Relaxed structures: Sr2TiMnO6

A uniaxial stress strained Sr2TiMnO6 along [100]. Positive strain is tensile. The atoms and the rest of the lattice relaxed, so that the only stress is the imposed one.

Sr2TiMnO6 (P4/mmm), -1% uniaxial strain along [100], spin-polarized, not the ground state, relaxed in LDA (VASP):
{"group": "Pmmm", "cell": {"a": 3.777, "b": 3.825, "c": 7.584}, "sites": [["Mn", "1h", 0.5, 0.5, 0.5], ["O", "1b", 0.5, 0, 0], ["O", "1d", 0.5, 0, 0.5], ["O", "1e", 0, 0.5, 0], ["O", "1g", 0, 0.5, 0.5], ["O", "2t", 0.5, 0.5, 0.2563], ["Sr", "2q", 0, 0, 0.2566], ["Ti", "1f", 0.5, 0.5, 0]]}

Sr2TiMnO6 (P4/mmm), +1% uniaxial strain along [100], spin-polarized, not the ground state, relaxed in LDA (VASP):
{"group": "Pmmm", "cell": {"a": 3.806, "b": 3.854, "c": 7.55}, "sites": [["Mn", "1h", 0.5, 0.5, 0.5], ["O", "1b", 0.5, 0, 0], ["O", "1d", 0.5, 0, 0.5], ["O", "1e", 0, 0.5, 0], ["O", "1g", 0, 0.5, 0.5], ["O", "2t", 0.5, 0.5, 0.2562], ["Sr", "2q", 0, 0, 0.2565], ["Ti", "1f", 0.5, 0.5, 0]]}

Sr2TiMnO6 (P4/mmm), +2% uniaxial strain along [100], spin-polarized, not the ground state, relaxed in LDA (VASP):
{"group": "Pmmm", "cell": {"a": 3.797, "b": 3.892, "c": 7.535}, "sites": [["Mn", "1h", 0.5, 0.5, 0.5], ["O", "1b", 0.5, 0, 0], ["O", "1d", 0.5, 0, 0.5], ["O", "1e", 0, 0.5, 0], ["O", "1g", 0, 0.5, 0.5], ["O", "2t", 0.5, 0.5, 0.2562], ["Sr", "2q", 0, 0, 0.2563], ["Ti", "1f", 0.5, 0.5, 0]]}

Sr2TiMnO6 (P4/mmm), +2% uniaxial strain along [100], other dimensions held, spin-polarized, not the ground state, relaxed in LDA (VASP):
{"group": "Pmmm", "cell": {"a": 3.815, "b": 3.892, "c": 7.567}, "sites": [["Mn", "1h", 0.5, 0.5, 0.5], ["O", "1b", 0.5, 0, 0], ["O", "1d", 0.5, 0, 0.5], ["O", "1e", 0, 0.5, 0], ["O", "1g", 0, 0.5, 0.5], ["O", "2t", 0.5, 0.5, 0.2562], ["Sr", "2q", 0, 0, 0.2566], ["Ti", "1f", 0.5, 0.5, 0]]}
